Monoclinic Ba2MnB2O6 from first principles

The starting structure is a calculated one from the Open Quantum Materials Database.

Method
VASP relaxed the cell in r2SCAN, with PBE PAW potentials (B, O, Mn_pv, Ba_sv_GW), a 520 eV cutoff, Gaussian smearing of 0.02 eV. That geometry also served for the hybrid HSE06 (VASP). A copy was also relaxed with PBEsol (Quantum ESPRESSO).

Computing times, on virtual CPUs of a shared AMD EPYC server
Method | k-points | One run
r2SCAN (VASP) | 6×6×5 | not given
r2SCAN (GPAW) | 6×6×5 | 14 min on 8 CPUs
PBEsol (Quantum ESPRESSO) | 6×6×5 | not given
SCAN (VASP) | 6×6×5 | not given
r2SCAN+SOC (VASP) | 6×6×5 | not given
MS1 (VASP) | 6×6×5 | not given
DD-RSH-CAM (VASP) | 3×3×3 | not given
HSE06 (VASP) | 3×3×3 | not given
One run is the wall time to compute the 11-atom cell from scratch, at fixed geometry with those k-points, plus any analysis of its bands, orbitals and charges, which differs between methods. One run of DD-RSH-CAM (VASP) leaves out the run for its permittivity. Semilocal runs correct the energies, forces and stresses of HSE06 (VASP) for a coarse k-mesh, and a single run's time leaves them out.

The formation energy's elemental references include antiferromagnetic fcc Mn. The HSE06 k-mesh is coarse, which can put its gap about 0.1 eV off. The spins were started parallel.

Properties
Band gap (eV): r2SCAN gives 3.06, HSE06 gives 4.70, PBEsol gives 1.76
Formation energy (eV/atom): r2SCAN gives −2.847, PBEsol gives −2.561
Spin moment per atom (μB): r2SCAN gives 0.45, HSE06 gives 0.45, PBEsol gives 0.45
Volume per atom (Å³): r2SCAN gives 12.95, PBEsol gives 12.75

In r2SCAN the valence edge is mainly Mn d and O p; the conduction edge is mainly Mn d. The hybrid DD-RSH-CAM in the program VASP disagrees on the band gap, giving 6.82 eV.

Stability
In r2SCAN an antiparallel order lies 7 meV per Mn atom lower and has a gap of 3.46 eV.

Structure
data_Ba2MnB2O6
_symmetry_space_group_name_H-M 'C2/m'
_symmetry_Int_Tables_number 12
_cell_length_a 9.505
_cell_length_b 5.354
_cell_length_c 6.363
_cell_angle_alpha 90
_cell_angle_beta 118.39
_cell_angle_gamma 90
loop_
_atom_site_label
_atom_site_fract_x
_atom_site_fract_y
_atom_site_fract_z
B1 0.4276 0 0.2359
O1 0.2701 0 0.1912
O2 0.0068 0.2761 0.2544
Mn1 0 0 0
Ba1 0.2154 0 0.6795